Relaxed structures: Rb4SnO4

A uniaxial stress strained Rb4SnO4 along [100]. Positive strain is tensile. The atoms and the rest of the lattice relaxed, so that the only stress is the imposed one.

Rb4SnO4 (P-1), relaxed in PBE (GPAW):
{"group": "P-1", "cell": {"a": 6.908, "b": 6.915, "c": 10.264, "alpha": 71.73, "beta": 79.69, "gamma": 66.5}, "sites": [["O", "2i", 0.0395, 0.2965, 0.3745], ["O", "2i", 0.1275, 0.1605, 0.0948], ["O", "2i", 0.4501, 0.8532, 0.3494], ["O", "2i", 0.454, 0.3363, 0.1894], ["Rb", "2i", 0.2224, 0.9601, 0.6179], ["Rb", "2i", 0.2436, 0.7648, 0.026], ["Rb", "2i", 0.2528, 0.4052, 0.8368], ["Rb", "2i", 0.2726, 0.5121, 0.439], ["Sn", "2i", 0.2724, 0.1556, 0.2475]]}

Rb4SnO4 (P-1), +1% uniaxial strain along [100], relaxed in PBE (GPAW):
{"group": "P-1", "cell": {"a": 6.945, "b": 6.976, "c": 10.202, "alpha": 79.75, "beta": 71.73, "gamma": 65.91}, "sites": [["O", "2i", 0.1502, 0.5509, 0.6506], ["O", "2i", 0.1608, 0.1226, 0.0954], ["O", "2i", 0.2951, 0.0402, 0.3759], ["O", "2i", 0.3319, 0.4504, 0.1876], ["Rb", "2i", 0.0425, 0.7774, 0.3806], ["Rb", "2i", 0.2358, 0.7553, 0.9727], ["Rb", "2i", 0.4044, 0.2499, 0.8388], ["Rb", "2i", 0.4901, 0.7272, 0.5606], ["Sn", "2i", 0.1533, 0.2707, 0.2478]]}

Rb4SnO4 (P-1), +2% uniaxial strain along [100], relaxed in PBE (GPAW):
{"group": "P-1", "cell": {"a": 7.003, "b": 7.046, "c": 10.105, "alpha": 79.97, "beta": 71.86, "gamma": 65.12}, "sites": [["O", "2i", 0.1558, 0.5534, 0.6518], ["O", "2i", 0.1619, 0.1121, 0.0966], ["O", "2i", 0.2921, 0.0413, 0.3789], ["O", "2i", 0.3244, 0.4444, 0.1842], ["Rb", "2i", 0.0474, 0.7777, 0.3777], ["Rb", "2i", 0.2369, 0.752, 0.9699], ["Rb", "2i", 0.4024, 0.2433, 0.8424], ["Rb", "2i", 0.4943, 0.7268, 0.5599], ["Sn", "2i", 0.1491, 0.2674, 0.2483]]}

Rb4SnO4 (P-1), +3% uniaxial strain along [100], relaxed in PBE (GPAW):
{"group": "P-1", "cell": {"a": 7.118, "b": 7.118, "c": 9.927, "alpha": 72.33, "beta": 80.64, "gamma": 63.88}, "sites": [["O", "2i", 0.0448, 0.2848, 0.3853], ["O", "2i", 0.0899, 0.164, 0.0994], ["O", "2i", 0.434, 0.3095, 0.1766], ["O", "2i", 0.4402, 0.8326, 0.3439], ["Rb", "2i", 0.2204, 0.941, 0.6291], ["Rb", "2i", 0.2303, 0.3953, 0.8497], ["Rb", "2i", 0.2564, 0.7591, 0.0379], ["Rb", "2i", 0.2734, 0.4974, 0.4421], ["Sn", "2i", 0.2609, 0.1405, 0.2492]]}

Rb4SnO4 (P-1), +3% uniaxial strain along [100], other dimensions held, relaxed in PBE (GPAW):
{"group": "P-1", "cell": {"a": 6.947, "b": 7.114, "c": 10.277, "alpha": 79.39, "beta": 71.57, "gamma": 65.88}, "sites": [["O", "2i", 0.1501, 0.554, 0.6502], ["O", "2i", 0.1585, 0.1254, 0.0967], ["O", "2i", 0.2943, 0.0419, 0.3756], ["O", "2i", 0.3307, 0.4473, 0.1875], ["Rb", "2i", 0.0465, 0.7731, 0.3827], ["Rb", "2i", 0.2369, 0.7544, 0.9748], ["Rb", "2i", 0.4008, 0.2485, 0.8385], ["Rb", "2i", 0.4887, 0.7291, 0.5611], ["Sn", "2i", 0.1526, 0.2696, 0.248]]}
